Relaxed structures: LiLa2CuO2S2

In LiLa2CuO2S2, every Cu atom was replaced by Ag or Au. Each began in the structure of LiLa2CuO2S2, and the atoms and the lattice relaxed within its symmetry.

LiLa2CuO2S2 (P-4m2), relaxed in PBEsol (VASP):
{"group": "P-4m2", "cell": {"a": 3.956, "c": 8.423}, "sites": [["Cu", "1b", 0.5, 0.5, 0], ["La", "2g", 0, 0.5, 0.3513], ["Li", "1a", 0, 0, 0], ["O", "1c", 0.5, 0.5, 0.5], ["O", "1d", 0, 0, 0.5], ["S", "2g", 0, 0.5, 0.8416]]}

LiLa2CuO2S2 (P-4m2), relaxed in HSE06 (VASP):
{"group": "P-4m2", "cell": {"a": 3.991, "c": 8.595}, "sites": [["Cu", "1b", 0.5, 0.5, 0], ["La", "2g", 0, 0.5, 0.355], ["Li", "1a", 0, 0, 0], ["O", "1c", 0.5, 0.5, 0.5], ["O", "1d", 0, 0, 0.5], ["S", "2g", 0, 0.5, 0.841]]}

LiLa2CuO2S2 (P-4m2), relaxed in HSE12s (VASP):
{"group": "P-4m2", "cell": {"a": 3.986, "c": 8.614}, "sites": [["Cu", "1b", 0.5, 0.5, 0], ["La", "2g", 0, 0.5, 0.356], ["Li", "1a", 0, 0, 0], ["O", "1c", 0.5, 0.5, 0.5], ["O", "1d", 0, 0, 0.5], ["S", "2g", 0, 0.5, 0.8402]]}

LiLa2CuO2S2 (P-4m2), relaxed in vdW-DF-C09 (SIESTA):
{"group": "P-4m2", "cell": {"a": 3.982, "c": 8.412}, "sites": [["Cu", "1b", 0.5, 0.5, 0], ["La", "2g", 0, 0.5, 0.3503], ["Li", "1a", 0, 0, 0], ["O", "1c", 0.5, 0.5, 0.5], ["O", "1d", 0, 0, 0.5], ["S", "2g", 0, 0.5, 0.8381]]}

LiLa2AgO2S2 (P-4m2), relaxed in r2SCAN (VASP):
{"group": "P-4m2", "cell": {"a": 4.044, "c": 8.904}, "sites": [["Ag", "1b", 0.5, 0.5, 0], ["La", "2g", 0, 0.5, 0.3612], ["Li", "1a", 0, 0, 0], ["O", "1c", 0.5, 0.5, 0.5], ["O", "1d", 0, 0, 0.5], ["S", "2g", 0, 0.5, 0.8228]]}

LiLa2AgO2S2 (P-4m2), relaxed in HSE12s (VASP):
{"group": "P-4m2", "cell": {"a": 4.03, "c": 8.948}, "sites": [["Ag", "1b", 0.5, 0.5, 0], ["La", "2g", 0, 0.5, 0.3633], ["Li", "1a", 0, 0, 0], ["O", "1c", 0.5, 0.5, 0.5], ["O", "1d", 0, 0, 0.5], ["S", "2g", 0, 0.5, 0.8223]]}

LiLa2AgO2S2 (P-4m2), relaxed in vdW-DF-C09 (SIESTA):
{"group": "P-4m2", "cell": {"a": 4.024, "c": 8.747}, "sites": [["Ag", "1b", 0.5, 0.5, 0], ["La", "2g", 0, 0.5, 0.3578], ["Li", "1a", 0, 0, 0], ["O", "1c", 0.5, 0.5, 0.5], ["O", "1d", 0, 0, 0.5], ["S", "2g", 0, 0.5, 0.8181]]}

LiLa2AuO2S2 (P-4m2), unstable to distortion according to a learned potential, relaxed in HSE12s (VASP):
{"group": "P-4m2", "cell": {"a": 4.033, "c": 8.81}, "sites": [["Au", "1b", 0.5, 0.5, 0], ["La", "2g", 0, 0.5, 0.3611], ["Li", "1a", 0, 0, 0], ["O", "1c", 0.5, 0.5, 0.5], ["O", "1d", 0, 0, 0.5], ["S", "2g", 0, 0.5, 0.8228]]}
